Relaxed structures: TiNbSi4

Films of TiNbSi4 with (010) faces were cut to different thicknesses. Each has the bulk's composition, and bare surfaces. Indices refer to the conventional cell of the ordered crystal (Amm2). The in-plane lattice was held at the bulk's, and all atoms relaxed.

The (010) surface of TiNbSi4 (Amm2), 3.5 Å film, relaxed in PBEsol (VASP):
12
Lattice="13.5779 0 0 0 3.5772 0 0 0 14.7621" pbc="T T F"
Si 0.435 1.789 5.795
Si 12.415 0 6.126
Si 3.887 0 6.458
Ti 5.78 1.789 6.706
Si 10.07 1.789 6.878
Nb 8.146 0 7.331
Nb 1.357 0 7.431
Si 3.281 1.789 7.885
Ti 12.569 1.789 8.056
Si 10.676 0 8.304
Si 5.626 0 8.636
Si 7.224 1.789 8.967

The (010) surface of TiNbSi4 (Amm2), 5.3 Å film, relaxed in PBEsol (VASP):
18
Lattice="13.5779 0 0 0 3.5772 0 0 0 16.5241" pbc="T T F"
Si 12.75 0 6.368
Si 0.759 1.789 6.365
Si 3.449 0 6.508
Si 10.195 1.789 6.526
Ti 5.394 1.789 6.599
Nb 8.229 0 6.664
Nb 1.374 0 8.262
Si 5.857 0 8.262
Si 10.279 0 8.262
Si 3.373 1.789 8.262
Si 7.509 1.789 8.262
Ti 12.258 1.789 8.262
Nb 8.229 0 9.86
Ti 5.394 1.789 9.925
Si 3.449 0 10.016
Si 10.195 1.789 9.998
Si 12.75 0 10.156
Si 0.759 1.789 10.159

The (010) surface of TiNbSi4 (Amm2), 7.0 Å film, relaxed in PBEsol (VASP):
24
Lattice="13.5779 0 0 0 3.5772 0 0 0 18.2862" pbc="T T F"
Si 12.824 0 6.332
Si 0.801 1.789 6.272
Si 3.46 0 6.51
Si 10.121 1.789 6.508
Ti 5.425 1.789 6.634
Nb 8.16 0 6.702
Si 10.233 0 8.21
Si 3.412 1.789 8.233
Ti 12.226 1.789 8.228
Nb 1.395 0 8.253
Si 5.886 0 8.299
Si 7.525 1.789 8.319
Nb 8.183 0 10.034
Si 12.675 0 9.987
Si 0.736 1.789 9.968
Si 3.445 0 10.076
Ti 5.437 1.789 10.058
Si 10.201 1.789 10.053
Nb 1.371 0 11.585
Ti 12.214 1.789 11.652
Si 10.249 0 11.776
Si 3.332 1.789 11.779
Si 6.035 0 11.954
Si 7.59 1.789 12.014
